Relaxed structures: LaYO3

Films of LaYO3 with (010) faces were cut to different thicknesses. Each has the bulk's composition, and bare surfaces. Indices refer to the conventional cell of the ordered crystal (P21/m). The in-plane lattice was held at the bulk's, and all atoms relaxed.

The (010) surface of LaYO3 (P21/m), 3.8 Å film, relaxed in PBE (Quantum ESPRESSO):
10
Lattice="6.6885 -0.0007 0 -0.0924 5.9823 0 0 0 14.8936" pbc="T T F"
O 0.352 2.385 6.203
La 2.605 1.632 6.486
O 2.617 3.927 6.699
Y 0.448 4.472 6.982
O 5.21 5.621 6.995
O 1.386 0.361 7.898
Y 6.148 1.51 7.912
O 3.979 2.055 8.195
La 3.991 4.35 8.408
O 6.244 3.597 8.691

The (010) surface of LaYO3 (P21/m), 5.7 Å film, relaxed in PBE (Quantum ESPRESSO):
15
Lattice="6.6885 -0.0007 0 -0.0924 5.9823 0 0 0 16.7872" pbc="T T F"
La 2.751 1.854 6.318
O 2.6 4.052 6.289
O 0.635 2.137 6.495
Y 0.373 4.424 6.748
O 5.3 5.807 6.871
Y 6.194 1.323 8.394
O 3.638 2.032 8.394
O 5.984 3.553 8.394
La 3.83 4.707 8.394
O 1.242 5.662 8.394
O 5.3 5.807 9.916
Y 0.373 4.424 10.039
O 0.635 2.137 10.292
La 2.751 1.854 10.469
O 2.6 4.052 10.498

The (010) surface of LaYO3 (P21/m), 7.6 Å film, relaxed in PBE (Quantum ESPRESSO):
20
Lattice="6.6885 -0.0007 0 -0.0924 5.9823 0 0 0 18.6809" pbc="T T F"
O 0.556 2.569 6.248
La 2.763 1.89 6.415
O 2.768 4.133 6.538
Y 0.579 4.729 6.788
O 5.394 5.948 6.878
O 1.649 0.488 7.973
Y 6.27 1.717 8.014
O 4.042 2.206 8.286
La 4.07 4.636 8.394
O 6.353 3.983 8.529
O 0.243 1.999 10.152
La 2.526 1.345 10.287
O 2.554 3.775 10.395
Y 0.326 4.265 10.666
O 4.947 5.493 10.708
O 1.202 0.034 11.802
Y 6.017 1.252 11.893
O 3.828 1.849 12.143
La 3.833 4.091 12.265
O 6.04 3.413 12.433
